La2Rh2Zn (C2/c)

The starting structure is a calculated one from the Alexandria database (agm005836853).

We optimised the atoms and lattice with plane-wave r2SCAN in our DFT code, keeping the symmetry. We then ran the hybrid HSE06 (our DFT code) on the result. For comparison we relaxed it with PBEsol (our DFT code).

Computing times, on virtual CPUs of a shared AMD EPYC server
Method | k-points | One run
r2SCAN (our DFT code) | 7×7×4 | 2.2 min on 1 CPU
PBEsol (our DFT code) | 7×7×4 | 76 s on 1 CPU
r2SCAN+D3(BJ) (our DFT code) | 7×7×4 | 81 s on 1 CPU
HSE06 (our DFT code) | 7×7×4 | 2.4 min on 8 CPUs
HISS (our DFT code) | 7×7×4 | 2.5 min on 8 CPUs
PBEsol+DMFT (w2dynamics) | 8×8×4 | not given
One run is the wall time to compute the 10-atom cell from scratch, at fixed geometry with those k-points, plus any analysis of its bands, orbitals and charges, which differs between methods. DMFT's k-points and times are for primitive cells, which can have fewer atoms, and one run covers its bands and all the iterations of its loop.

HSE06 tends to make a metal's bands too wide and its moments too large, so a GGA is often nearer to measurement. The density of states is a broadened average over interpolated bands, and can be 20% or more from the value at the Fermi level itself.

Property | r2SCAN | HSE06 | PBEsol
Formation energy (eV/atom) | −0.727 | n/a | −0.641
Volume per atom (Å³) | 22.00 | n/a | 21.20
Bulk modulus (GPa) | n/a | n/a | 92
Density of states at E_F (states/eV per atom) | 0.54 | 0.43 | 0.58
Shear modulus (GPa) | n/a | n/a | 26

It has no band gap in r2SCAN, and the states at the Fermi level are mainly La d and Rh d. It has none in HSE06 or HISS either. r2SCAN in the program GPAW has no result, as it didn't converge within the allowed steps. Dynamical mean-field theory (PBEsol+DMFT in w2dynamics; U = 4.5 eV and J = 0.67 eV on Rh d; no 4f states) describes the paramagnet at 600 K. Such results depend on U and J. The paramagnet is a Fermi liquid. It has a mass enhancement of 1.0 and no large unscreened d moment.

At 0 K, PBEsol finds no imaginary vibration at the zone centre.

The crystal is monoclinic (C2/c). Its primitive cell in JSON:
{"lattice_angstrom": [[5.1054, -2.7841, -0.0358], [5.1054, 2.7841, -0.0358], [-2.626, 0.0, 7.7558]], "species": ["Zn", "Zn", "Rh", "Rh", "Rh", "Rh", "La", "La", "La", "La"], "fractional": [[0.3754, 0.6246, 0.75], [0.6246, 0.3754, 0.25], [0.7792, 0.4829, 0.0249], [0.2208, 0.5171, 0.9751], [0.5171, 0.2208, 0.4751], [0.4829, 0.7792, 0.5249], [0.9953, 0.299, 0.65], [0.0047, 0.701, 0.35], [0.701, 0.0047, 0.85], [0.299, 0.9953, 0.15]]}